Relaxed structures: NaLiTe

In NaLiTe, one Te atom in 8 was replaced by P, Se or Br. All runs used one cell of 24 atoms, in which the atoms and the lattice relaxed.

NaLiTe (Pnma), relaxed in PBEsol (GPAW):
{"group": "Pnma", "cell": {"a": 7.632, "b": 4.557, "c": 8.282}, "sites": [["Li", "4c", 0.1428, 0.25, 0.5707], ["Na", "4c", 0.0153, 0.25, 0.1845], ["Te", "4c", 0.2254, 0.75, 0.3909]]}

P substituting for Te in NaLiTe (Pnma), 1 in 8, spin-polarized, relaxed in PBEsol (GPAW):
24
Lattice="-7.5354 4.5084 0.0179 7.5354 4.5084 -0.0179 0.0191 -4.5084 -8.2296" pbc="T T T"
Li 4.85 1.127 -7.65
Li -2.557 1.127 -7.492
Te -5.427 1.127 -7.306
Te 2.048 1.127 -7.307
Na -0.141 -1.071 -6.656
Na -0.141 3.325 -6.656
Na -3.802 3.312 -5.618
Na 3.734 3.451 -5.636
P -1.648 1.127 -5.042
Te 5.838 1.127 -5.002
Li 0.965 1.127 -4.692
Li 1.08 5.635 -4.718
Li -1.106 -0.959 -3.595
Li -1.106 3.213 -3.595
Te -5.832 3.385 -3.222
Te 1.704 3.378 -3.24
Na -3.541 1.127 -2.717
Na 3.884 1.127 -2.573
Na 0.095 5.635 -1.581
Na 0.123 1.127 -1.495
Te -2.069 3.373 -0.897
Te 5.467 3.389 -0.915
Li -4.863 3.36 -0.565
Li 2.672 3.403 -0.583

Se substituting for Te in NaLiTe (Pnma), 1 in 8, relaxed in PBEsol (GPAW):
24
Lattice="-7.5743 4.521 0.0254 7.5743 4.521 -0.0254 0.0275 -4.521 -8.2082" pbc="T T T"
Li 4.869 1.13 -7.642
Li -2.588 1.13 -7.506
Te -5.424 1.13 -7.268
Te 2.069 1.13 -7.308
Na -0.097 -1.109 -6.658
Na -0.097 3.37 -6.658
Na -3.849 3.365 -5.597
Na 3.726 3.416 -5.622
Se -1.667 1.13 -4.989
Te 5.879 1.13 -5.004
Li 0.973 1.13 -4.701
Li 1.088 5.651 -4.692
Li -1.101 -1.016 -3.576
Li -1.101 3.276 -3.576
Te -5.866 3.403 -3.209
Te 1.709 3.378 -3.234
Na -3.604 1.13 -2.68
Na 3.905 1.13 -2.582
Na 0.101 5.651 -1.575
Na 0.143 1.13 -1.465
Te -2.072 3.383 -0.889
Te 5.502 3.399 -0.914
Li -4.871 3.374 -0.564
Li 2.703 3.407 -0.59

Br substituting for Te in NaLiTe (Pnma), 1 in 8, spin-polarized, relaxed in PBEsol (GPAW):
24
Lattice="-7.6727 4.566 0.0029 7.6727 4.566 -0.0029 0.0032 -4.566 -8.3286" pbc="T T T"
Li -2.761 1.141 -7.786
Li 4.915 1.142 -7.753
Te -5.542 1.141 -7.399
Te 2.092 1.141 -7.397
Na -0.109 -1.174 -6.818
Na -0.109 3.457 -6.818
Na -3.981 3.447 -5.694
Na 3.691 3.402 -5.697
Br -1.645 1.141 -5.121
Te 5.939 1.141 -5.092
Li 1.126 1.141 -4.731
Li 1.103 5.707 -4.74
Li -1.087 -1.172 -3.543
Li -1.087 3.455 -3.543
Te -5.966 3.433 -3.247
Te 1.707 3.416 -3.25
Na -3.69 1.141 -2.674
Na 3.952 1.141 -2.645
Na 0.126 1.141 -1.497
Na 0.123 5.707 -1.501
Te -2.121 3.428 -0.909
Te 5.552 3.421 -0.912
Li -4.93 3.416 -0.586
Li 2.742 3.433 -0.589
